Relaxed structures: CoNi3Si4

In CoNi3Si4, every Co atom was replaced by V, Ru or Pd. Each began in the structure of CoNi3Si4, and the atoms and the lattice relaxed within its symmetry.

RuNi3Si4 (Pm), relaxed in PBEsol:
{"group": "Pm", "cell": {"a": 5.4, "b": 3.035, "c": 5.961, "beta": 90.15}, "sites": [["Ni", "1a", 0.0079, 0, 0.8064], ["Ni", "1a", 0.5019, 0, 0.6982], ["Ni", "1b", 0.9952, 0.5, 0.1876], ["Ru", "1b", 0.4957, 0.5, 0.3105], ["Si", "1a", 0.1784, 0, 0.4375], ["Si", "1a", 0.6883, 0, 0.0535], ["Si", "1b", 0.317, 0.5, 0.932], ["Si", "1b", 0.8156, 0.5, 0.5741]]}
